Relaxed structures: Y2BiO2

In Y2BiO2, one Bi atom in 5 was replaced by Zr, Pd or Hf. All runs used one cell of 25 atoms, in which the atoms and the lattice relaxed.

Zr substituting for Bi in Y2BiO2 (I4/mmm), 1 in 5, relaxed in r2SCAN:
{"group": "I4/m", "cell": {"a": 8.765, "c": 13.738}, "sites": [["Bi", "8h", 0.1691, 0.3126, 0], ["O", "4d", 0, 0.5, 0.25], ["O", "16i", 0.101, 0.1969, 0.2647], ["Y", "4e", 0, 0, 0.3429], ["Y", "16i", 0.0928, 0.7085, 0.1764], ["Zr", "2a", 0, 0, 0]]}

Zr substituting for Bi in Y2BiO2 (I4/mmm), 1 in 5, relaxed in PBEsol:
{"group": "I4/m", "cell": {"a": 8.681, "c": 13.583}, "sites": [["Bi", "8h", 0.1694, 0.3158, 0], ["O", "4d", 0, 0.5, 0.25], ["O", "16i", 0.1013, 0.1968, 0.2652], ["Y", "4e", 0, 0, 0.3446], ["Y", "16i", 0.0923, 0.7091, 0.176], ["Zr", "2a", 0, 0, 0]]}

Zr substituting for Bi in Y2BiO2 (I4/mmm), 1 in 5, relaxed in HSE06:
{"group": "I4/m", "cell": {"a": 8.746, "c": 13.748}, "sites": [["Bi", "8h", 0.1683, 0.3116, 0], ["O", "4d", 0, 0.5, 0.25], ["O", "16i", 0.101, 0.1969, 0.2647], ["Y", "4e", 0, 0, 0.3423], ["Y", "16i", 0.0928, 0.7086, 0.1769], ["Zr", "2a", 0, 0, 0]]}

Pd substituting for Bi in Y2BiO2 (I4/mmm), 1 in 5, relaxed in r2SCAN:
25
Lattice="-3.9079 -7.6884 0 -7.7999 3.8362 0 5.8539 1.9261 -6.64" pbc="T T T"
Pd -4.984 -1.981 -6.626
Bi -2.125 -1.986 -6.626
Bi 1.802 -1.968 -6.626
Bi -1.968 1.979 -6.626
Bi 2.069 2.034 -6.626
Y -3.94 -3.859 -4.396
Y -0.073 -3.803 -4.379
Y -3.928 0.001 -4.419
Y -0.052 0.01 -4.388
Y -3.978 3.831 -4.433
O -5.918 -3.822 -3.373
O -5.895 -0.016 -3.364
O -2.005 -3.834 -3.288
O -7.844 -1.922 -3.333
O -3.955 -1.921 -3.293
O -1.99 0.004 -3.279
O 1.899 0.005 -3.319
O -3.951 1.929 -3.324
O -0.064 -1.895 -3.239
O -0.041 1.91 -3.248
Y -1.982 -5.761 -2.193
Y -5.906 -1.916 -2.225
Y -2.032 -1.931 -2.179
Y -5.886 1.904 -2.216
Y -2.019 1.959 -2.233

Pd substituting for Bi in Y2BiO2 (I4/mmm), 1 in 5, relaxed in PBEsol:
25
Lattice="-3.8479 -7.6424 0 -7.6978 3.8221 0 5.7729 1.9101 -6.5733" pbc="T T T"
Pd -4.982 -1.991 -6.559
Bi -2.086 -1.955 -6.559
Bi 1.856 -1.957 -6.559
Bi -1.957 1.987 -6.559
Bi 1.95 1.983 -6.559
Y -3.883 -3.824 -4.358
Y -0.063 -3.787 -4.36
Y -3.874 0 -4.377
Y -0.051 0.015 -4.353
Y -3.912 3.816 -4.394
O -5.829 -3.799 -3.311
O -1.966 -3.81 -3.257
O -7.733 -1.901 -3.312
O -3.895 -1.905 -3.258
O -5.816 -0.007 -3.323
O 1.878 0.005 -3.288
O -3.891 1.922 -3.289
O -0.056 -1.889 -3.235
O -1.961 0.009 -3.234
O -0.043 1.904 -3.222
Y -1.949 -5.732 -2.169
Y -5.824 -1.895 -2.192
Y -1.987 -1.916 -2.152
Y -5.808 1.908 -2.188
Y -1.988 1.945 -2.185

Pd substituting for Bi in Y2BiO2 (I4/mmm), 1 in 5, relaxed in HSE06:
25
Lattice="-3.9171 -7.6545 0 -7.8132 3.8167 0 5.8651 1.9189 -6.6428" pbc="T T T"
Pd -4.995 -2.023 -6.629
Bi -2.132 -2.018 -6.629
Bi 1.784 -1.894 -6.629
Bi -1.954 1.924 -6.629
Bi 2.054 2.082 -6.629
Y -3.946 -3.849 -4.378
Y -0.076 -3.78 -4.372
Y -3.926 0.002 -4.419
Y -0.053 0.012 -4.375
Y -3.988 3.811 -4.433
O -5.932 -3.805 -3.385
O -5.903 -0.018 -3.388
O -2.007 -3.816 -3.285
O -7.86 -1.915 -3.337
O -3.96 -1.91 -3.293
O -1.995 0.004 -3.278
O 1.905 0.009 -3.322
O -3.955 1.919 -3.329
O -0.067 -1.886 -3.23
O -0.038 1.901 -3.227
Y -1.978 -5.733 -2.196
Y -5.918 -1.907 -2.24
Y -2.04 -1.925 -2.182
Y -5.894 1.887 -2.237
Y -2.024 1.956 -2.243

Hf substituting for Bi in Y2BiO2 (I4/mmm), 1 in 5, relaxed in r2SCAN:
{"group": "I4/m", "cell": {"a": 8.762, "c": 13.716}, "sites": [["Bi", "8h", 0.1686, 0.3115, 0], ["Hf", "2a", 0, 0, 0], ["O", "4d", 0, 0.5, 0.25], ["O", "16i", 0.1011, 0.1969, 0.2649], ["Y", "4e", 0, 0, 0.3432], ["Y", "16i", 0.0925, 0.7088, 0.1763]]}

Hf substituting for Bi in Y2BiO2 (I4/mmm), 1 in 5, relaxed in PBEsol:
{"group": "I4/m", "cell": {"a": 8.68, "c": 13.554}, "sites": [["Bi", "8h", 0.169, 0.3151, 0], ["Hf", "2a", 0, 0, 0], ["O", "4d", 0, 0.5, 0.25], ["O", "16i", 0.1013, 0.1968, 0.2651], ["Y", "4e", 0, 0, 0.3447], ["Y", "16i", 0.0923, 0.7091, 0.1758]]}

Hf substituting for Bi in Y2BiO2 (I4/mmm), 1 in 5, relaxed in HSE06:
{"group": "I4/m", "cell": {"a": 8.744, "c": 13.725}, "sites": [["Bi", "8h", 0.1681, 0.311, 0], ["Hf", "2a", 0, 0, 0], ["O", "4d", 0, 0.5, 0.25], ["O", "16i", 0.1011, 0.1969, 0.2649], ["Y", "4e", 0, 0, 0.3426], ["Y", "16i", 0.0926, 0.7089, 0.1768]]}
